Relaxed structures: HfW2TiSi4

Biaxial strain was applied to HfW2TiSi4 in the (001) plane. Positive strain is tensile. Indices refer to the conventional cell of the ordered crystal (Pm). The atoms and the rest of the lattice relaxed, so that the only stress is the imposed one.

HfW2TiSi4 (Pm), -1% biaxial strain in the (001) plane, relaxed in PBEsol (VASP):
{"group": "Pm", "cell": {"a": 4.82, "b": 3.973, "c": 6.146, "beta": 90.83}, "sites": [["Hf", "1a", 0.6438, 0, 0.6817], ["Si", "1a", 0.1495, 0, 0.5235], ["Si", "1a", 0.3457, 0, 0.0577], ["Si", "1b", 0.6496, 0.5, 0.9797], ["Si", "1b", 0.8575, 0.5, 0.438], ["Ti", "1b", 0.1406, 0.5, 0.8202], ["W", "1a", 0.8556, 0, 0.1799], ["W", "1b", 0.3577, 0.5, 0.3194]]}

HfW2TiSi4 (Pm), -0.5% biaxial strain in the (001) plane, relaxed in PBEsol (VASP):
{"group": "Pm", "cell": {"a": 4.845, "b": 3.994, "c": 6.116, "beta": 90.84}, "sites": [["Hf", "1a", 0.6442, 0, 0.6809], ["Si", "1a", 0.1497, 0, 0.5235], ["Si", "1a", 0.3456, 0, 0.0586], ["Si", "1b", 0.6498, 0.5, 0.9798], ["Si", "1b", 0.8574, 0.5, 0.4371], ["Ti", "1b", 0.1412, 0.5, 0.8207], ["W", "1a", 0.8551, 0, 0.1794], ["W", "1b", 0.357, 0.5, 0.3199]]}

HfW2TiSi4 (Pm), +0.5% biaxial strain in the (001) plane, relaxed in PBEsol (VASP):
{"group": "Pm", "cell": {"a": 4.893, "b": 4.034, "c": 6.059, "beta": 90.85}, "sites": [["Hf", "1a", 0.6449, 0, 0.6795], ["Si", "1a", 0.1501, 0, 0.5238], ["Si", "1a", 0.3453, 0, 0.0603], ["Si", "1b", 0.6504, 0.5, 0.9799], ["Si", "1b", 0.8571, 0.5, 0.4356], ["Ti", "1b", 0.1426, 0.5, 0.8217], ["W", "1a", 0.854, 0, 0.1787], ["W", "1b", 0.3557, 0.5, 0.3205]]}

HfW2TiSi4 (Pm), +1% biaxial strain in the (001) plane, relaxed in PBEsol (VASP):
{"group": "Pm", "cell": {"a": 4.918, "b": 4.054, "c": 6.032, "beta": 90.86}, "sites": [["Hf", "1a", 0.6453, 0, 0.6789], ["Si", "1a", 0.1503, 0, 0.5239], ["Si", "1a", 0.345, 0, 0.0611], ["Si", "1b", 0.6508, 0.5, 0.98], ["Si", "1b", 0.8569, 0.5, 0.4349], ["Ti", "1b", 0.1433, 0.5, 0.8221], ["W", "1a", 0.8534, 0, 0.1784], ["W", "1b", 0.355, 0.5, 0.3208]]}

HfW2TiSi4 (Pm), +1% biaxial strain in the (001) plane, other dimensions held, relaxed in PBEsol (VASP):
{"group": "Pm", "cell": {"a": 4.918, "b": 4.054, "c": 6.087, "beta": 90.85}, "sites": [["Hf", "1a", 0.645, 0, 0.6796], ["Si", "1a", 0.1502, 0, 0.523], ["Si", "1a", 0.3452, 0, 0.0612], ["Si", "1b", 0.6506, 0.5, 0.9806], ["Si", "1b", 0.8569, 0.5, 0.4348], ["Ti", "1b", 0.1429, 0.5, 0.8216], ["W", "1a", 0.8537, 0, 0.179], ["W", "1b", 0.3554, 0.5, 0.3202]]}
